Nb7Mn6B6C2 (P6/m)

The starting structure is that of Nb7Ru6B8 (P6/m), with Ru replaced by Mn, and the B on one of its sites replaced by C.

Method
VASP relaxed the atoms and the lattice in PBE, with PBE PAW potentials (B, C, Mn_pv, Nb_pv), a 520 eV cutoff, Gaussian smearing of 0.1 eV and 4×4×8 k-points along the computed cell's own vectors. The spins are collinear and spin–orbit coupling is left out, so no moment has an orbital part. An atom's moment is the part within a sphere round it, so the atoms' moments needn't add up to the cell's.

Computing times, on virtual CPUs of a shared server
Method | k-points | Work | Runs | Total CPU time
PBE (VASP) | 4×4×8 | 1 cell of 21 atoms, relaxed | 5 | 4.2 h
A total includes any relaxation, mostly from another method's geometry, and further runs for band edges, spin states, other properties or references, whose cells and meshes can differ.

The PBE formation energy is against the pure elements, each relaxed by the same method, and has no fitted corrections. In a test on known compounds, such values lay typically 0.05 eV per atom from measured enthalpies, and over 0.18 in one case of ten. It doesn't show whether the crystal is stable against other compounds.

Structure
The crystal is hexagonal (P6/m). Its 21-atom cell in fractional coordinates:
a, b, c = 9.176, 9.176, 3.121 Å; α, β, γ = 90°, 90°, 120°
B 0.7711 0.929 0.5
B 0.1579 0.2289 0.5
B 0.071 0.8421 0.5
B 0.2289 0.071 0.5
B 0.8421 0.7711 0.5
B 0.929 0.1579 0.5
C 0.6667 0.3333 0
C 0.3333 0.6667 0
Mn 0.4818 0.8345 0.5
Mn 0.3527 0.5182 0.5
Mn 0.1655 0.6473 0.5
Mn 0.5182 0.1655 0.5
Mn 0.6473 0.4818 0.5
Mn 0.8345 0.3527 0.5
Nb 0 0 0
Nb 0.914 0.6205 0
Nb 0.7065 0.086 0
Nb 0.3795 0.2935 0
Nb 0.086 0.3795 0
Nb 0.2935 0.914 0
Nb 0.6205 0.7065 0

Spin moments in μB, in the same order of atoms:
PBE: 0.00 0.00 0.00 0.00 0.00 0.00 0.00 0.00 0.00 0.00 0.00 0.00 0.00 0.00 0.00 0.00 0.00 0.00 0.00 0.00 0.00

Results
Net spin moment of the 21-atom cell: PBE gives 0.00 μB
Formation energy: PBE gives −0.454 eV/atom
Volume: PBE gives 10.84 Å³ per atom

In PBE the state given has no atom with a moment of 0.1 μB or more, and no gap or one of under 0.1 eV. Its spins started with sizes of 4 μB on Mn. The crystal was first relaxed from a start with parallel spins, and two other patterns of signs were then tried at that geometry. Both ended with much the same moments as the first. An order that wasn't tried may lie lower. The relaxation kept the symmetry of the atoms and their starting spins. Any distortions of under 0.02 Å were then averaged out.